Ba2ZnIn (P4/mmm)

The starting structure is a calculated one from the Alexandria database (agm003191545).

Method
We optimised the atoms and lattice with plane-wave r2SCAN in our DFT code, keeping the symmetry. For comparison we relaxed it with the hybrid HSE06 (our DFT code).

Computing times, on virtual CPUs of a shared AMD EPYC server
Method | k-points | One run
r2SCAN (our DFT code) | 7×7×10 | 41 s on 1 CPU
LAK (VASP) | 7×7×10 | not given
mBEEF (VASP) | 7×7×10 | not given
HSE06 (our DFT code) | 6×6×8 | 36 s on 4 CPUs
One run is the wall time to compute the 4-atom cell from scratch, at fixed geometry with those k-points, plus any analysis of its bands, orbitals and charges, which differs between methods.

The plasma energy is the unscreened one, from the bands' slopes on the Fermi surface, which was sampled on a fine grid of its own, and not on the k-mesh. It is not the plasmon's energy, which is shifted by transitions between bands. Among metals that have been measured, Drude fits to optical data mostly come within 10% of such values for simple and noble metals. They are up to about 40% lower for transition metals and their compounds, and lower still for strongly correlated ones. The mean over directions is a root mean square. The product ρλ of resistivity and mean free path follows from the Fermi surface alone, which was sampled on a fine grid of its own, and not on the k-mesh. It assumes one mean free path λ for all electrons, and gives neither ρ nor λ by itself. The smaller it is, the less resistivity a thin film's or wire's surfaces add. As a guide to real films it is rough: among metals that have been measured, fits to resistivity against thickness match it for some, and are larger for most, at times tenfold. The mean over directions is a harmonic one, and can be far from the value in any one direction: here the values in the basal plane and along c differ by a factor of up to 2.3. HSE06 tends to make a metal's bands too wide and its moments too large, so a GGA is often nearer to measurement.

Structure
The crystal is tetragonal (P4/mmm). Its primitive cell in fractional coordinates:
a, b, c = 5.97, 5.97, 4.136 Å; α, β, γ = 90°, 90°, 90°
Zn 0 0 0
In 0.5 0.5 0
Ba 0 0.5 0.5
Ba 0.5 0 0.5

Properties
Property | r2SCAN | HSE06
Formation energy (eV/atom) | −0.337 | −0.296
Volume per atom (Å³) | 36.84 | 37.53
Drude plasma energy (mean over directions), in eV | 3.36 | n/a
Resistivity times mean free path, ρλ (mean over directions), in 10⁻¹⁶ Ω m² | 23.2 | n/a

It has no band gap in r2SCAN. It has none in HSE06 either.

Stability
At 0 K, PBEsol in our DFT code finds an imaginary vibration in a supercell of 48 atoms, which may only come from too few k-points, though HSE06 finds no imaginary vibration at the zone centre.